Relaxed structures: C3H6O

Hydrostatic pressure was applied to C3H6O. The atoms and the lattice relaxed at each pressure.

C3H6O (P21/c), relaxed in r2SCAN+D3(BJ):
{"group": "P2_1/c", "cell": {"a": 9.262, "b": 4.033, "c": 8.848, "beta": 98.44}, "sites": [["C", "4e", 0.12, 0.6207, 0.3388], ["C", "4e", 0.2428, 0.05, 0.9364], ["C", "4e", 0.3612, 0.1821, 0.8514], ["H", "4e", 0.0347, 0.7232, 0.4001], ["H", "4e", 0.1951, 0.2432, 0.0011], ["H", "4e", 0.2848, 0.6313, 0.5245], ["H", "4e", 0.3185, 0.1285, 0.2691], ["H", "4e", 0.407, 0.5154, 0.2887], ["H", "4e", 0.4498, 0.2099, 0.4309], ["O", "4e", 0.1134, 0.6623, 0.2019]]}

C3H6O (P21/c), relaxed in rVV10:
{"group": "P2_1/c", "cell": {"a": 9.219, "b": 4.045, "c": 8.824, "beta": 98.09}, "sites": [["C", "4e", 0.1202, 0.608, 0.3382], ["C", "4e", 0.2437, 0.0626, 0.9368], ["C", "4e", 0.3646, 0.1956, 0.852], ["H", "4e", 0.034, 0.7135, 0.3998], ["H", "4e", 0.1956, 0.2435, 0.5025], ["H", "4e", 0.2857, 0.6202, 0.5253], ["H", "4e", 0.3233, 0.1093, 0.271], ["H", "4e", 0.41, 0.5008, 0.2866], ["H", "4e", 0.4546, 0.2019, 0.4331], ["O", "4e", 0.114, 0.6494, 0.1994]]}

C3H6O (P21/c), relaxed in r2SCAN+rVV10:
{"group": "P2_1/c", "cell": {"a": 9.224, "b": 4.0, "c": 8.831, "beta": 98.58}, "sites": [["C", "4e", 0.1193, 0.6233, 0.3393], ["C", "4e", 0.2429, 0.0497, 0.9369], ["C", "4e", 0.3616, 0.1821, 0.8513], ["H", "4e", 0.0338, 0.7267, 0.4009], ["H", "4e", 0.1951, 0.2451, 0.0016], ["H", "4e", 0.2855, 0.6328, 0.5255], ["H", "4e", 0.3183, 0.1276, 0.2683], ["H", "4e", 0.4075, 0.5179, 0.2888], ["H", "4e", 0.4508, 0.2081, 0.4308], ["O", "4e", 0.1128, 0.6667, 0.2021]]}

C3H6O (P21/c), at 1.5 GPa, relaxed in r2SCAN+D3(BJ):
{"group": "P2_1/c", "cell": {"a": 9.022, "b": 3.839, "c": 8.584, "beta": 98.49}, "sites": [["C", "4e", 0.1199, 0.6206, 0.3416], ["C", "4e", 0.247, 0.0559, 0.9409], ["C", "4e", 0.3674, 0.1916, 0.8516], ["H", "4e", 0.0331, 0.7289, 0.4052], ["H", "4e", 0.2006, 0.2422, 0.5099], ["H", "4e", 0.2907, 0.6373, 0.53], ["H", "4e", 0.3246, 0.1021, 0.2705], ["H", "4e", 0.4095, 0.5147, 0.2828], ["H", "4e", 0.4616, 0.2064, 0.4326], ["O", "4e", 0.1128, 0.6661, 0.2005]]}

C3H6O (P21/c), at 1.5 GPa, relaxed in rVV10:
{"group": "P2_1/c", "cell": {"a": 9.029, "b": 3.869, "c": 8.586, "beta": 98.39}, "sites": [["C", "4e", 0.1196, 0.6135, 0.3409], ["C", "4e", 0.2473, 0.0625, 0.9409], ["C", "4e", 0.3691, 0.1983, 0.8518], ["H", "4e", 0.0327, 0.7241, 0.4046], ["H", "4e", 0.2007, 0.2354, 0.5103], ["H", "4e", 0.2911, 0.6307, 0.5306], ["H", "4e", 0.3272, 0.0925, 0.2714], ["H", "4e", 0.4109, 0.5065, 0.2812], ["H", "4e", 0.4641, 0.2035, 0.4339], ["O", "4e", 0.1126, 0.6589, 0.1982]]}

C3H6O (P21/c), at 1.5 GPa, relaxed in r2SCAN+rVV10:
{"group": "P2_1/c", "cell": {"a": 9.014, "b": 3.818, "c": 8.576, "beta": 98.6}, "sites": [["C", "4e", 0.1194, 0.6241, 0.3421], ["C", "4e", 0.247, 0.0537, 0.9414], ["C", "4e", 0.3672, 0.1899, 0.8516], ["H", "4e", 0.0326, 0.7332, 0.4059], ["H", "4e", 0.2006, 0.243, 0.5106], ["H", "4e", 0.291, 0.6409, 0.5307], ["H", "4e", 0.324, 0.1033, 0.2699], ["H", "4e", 0.4095, 0.5183, 0.283], ["H", "4e", 0.4617, 0.2064, 0.4326], ["O", "4e", 0.1123, 0.6706, 0.2007]]}

C3H6O (P21/c), at 3 GPa, relaxed in r2SCAN+D3(BJ):
{"group": "P2_1/c", "cell": {"a": 8.877, "b": 3.73, "c": 8.437, "beta": 98.66}, "sites": [["C", "4e", 0.119, 0.6247, 0.3434], ["C", "4e", 0.2486, 0.0569, 0.9435], ["C", "4e", 0.37, 0.1939, 0.8516], ["H", "4e", 0.0317, 0.7373, 0.4082], ["H", "4e", 0.2026, 0.2355, 0.5145], ["H", "4e", 0.2934, 0.6425, 0.5336], ["H", "4e", 0.3266, 0.0929, 0.2697], ["H", "4e", 0.4109, 0.519, 0.2808], ["H", "4e", 0.4669, 0.2041, 0.4331], ["O", "4e", 0.112, 0.6741, 0.1999]]}

C3H6O (P21/c), at 3 GPa, relaxed in rVV10:
{"group": "P2_1/c", "cell": {"a": 8.893, "b": 3.762, "c": 8.464, "beta": 98.58}, "sites": [["C", "4e", 0.1186, 0.6181, 0.3425], ["C", "4e", 0.2487, 0.0632, 0.943], ["C", "4e", 0.3713, 0.199, 0.8512], ["H", "4e", 0.0313, 0.7333, 0.4073], ["H", "4e", 0.2026, 0.2283, 0.5137], ["H", "4e", 0.2936, 0.6354, 0.5337], ["H", "4e", 0.3285, 0.0871, 0.2692], ["H", "4e", 0.4124, 0.5137, 0.2801], ["H", "4e", 0.4687, 0.2003, 0.4334], ["O", "4e", 0.1116, 0.6674, 0.1978]]}

C3H6O (P21/c), at 3 GPa, relaxed in r2SCAN+rVV10:
{"group": "P2_1/c", "cell": {"a": 8.872, "b": 3.716, "c": 8.431, "beta": 98.71}, "sites": [["C", "4e", 0.1185, 0.6267, 0.3438], ["C", "4e", 0.2485, 0.0559, 0.9438], ["C", "4e", 0.3698, 0.1934, 0.8516], ["H", "4e", 0.0312, 0.7401, 0.4088], ["H", "4e", 0.2026, 0.2357, 0.5152], ["H", "4e", 0.2935, 0.6447, 0.5341], ["H", "4e", 0.3261, 0.0924, 0.2696], ["H", "4e", 0.4106, 0.5206, 0.2806], ["H", "4e", 0.467, 0.2043, 0.4332], ["O", "4e", 0.1116, 0.6769, 0.2001]]}

C3H6O (P21/c), at 6 GPa, relaxed in r2SCAN+D3(BJ):
{"group": "P2_1/c", "cell": {"a": 8.661, "b": 3.604, "c": 8.229, "beta": 98.82}, "sites": [["C", "4e", 0.1167, 0.6251, 0.3457], ["C", "4e", 0.2498, 0.063, 0.9469], ["C", "4e", 0.3727, 0.2024, 0.8515], ["H", "4e", 0.0287, 0.7446, 0.4123], ["H", "4e", 0.2047, 0.2237, 0.5215], ["H", "4e", 0.2964, 0.6453, 0.5379], ["H", "4e", 0.3295, 0.0697, 0.2716], ["H", "4e", 0.4096, 0.5154, 0.2747], ["H", "4e", 0.4749, 0.2047, 0.4341], ["O", "4e", 0.1103, 0.6816, 0.1989]]}

C3H6O (P21/c), at 6 GPa, relaxed in rVV10:
{"group": "P2_1/c", "cell": {"a": 8.686, "b": 3.637, "c": 8.274, "beta": 98.92}, "sites": [["C", "4e", 0.1165, 0.6202, 0.3447], ["C", "4e", 0.2498, 0.069, 0.946], ["C", "4e", 0.3736, 0.2063, 0.8508], ["H", "4e", 0.029, 0.7429, 0.4113], ["H", "4e", 0.2044, 0.2163, 0.5196], ["H", "4e", 0.2968, 0.6369, 0.5381], ["H", "4e", 0.3309, 0.066, 0.2705], ["H", "4e", 0.4105, 0.5117, 0.2742], ["H", "4e", 0.4764, 0.2012, 0.4339], ["O", "4e", 0.1099, 0.6774, 0.1971]]}

C3H6O (P21/c), at 6 GPa, relaxed in r2SCAN+rVV10:
{"group": "P2_1/c", "cell": {"a": 8.661, "b": 3.596, "c": 8.228, "beta": 98.86}, "sites": [["C", "4e", 0.1163, 0.6266, 0.3459], ["C", "4e", 0.2496, 0.0622, 0.9471], ["C", "4e", 0.3725, 0.2018, 0.8514], ["H", "4e", 0.0283, 0.7468, 0.4127], ["H", "4e", 0.2046, 0.224, 0.522], ["H", "4e", 0.2964, 0.6472, 0.5381], ["H", "4e", 0.3292, 0.0695, 0.2715], ["H", "4e", 0.4093, 0.5168, 0.2745], ["H", "4e", 0.475, 0.2049, 0.4342], ["O", "4e", 0.11, 0.6837, 0.199]]}
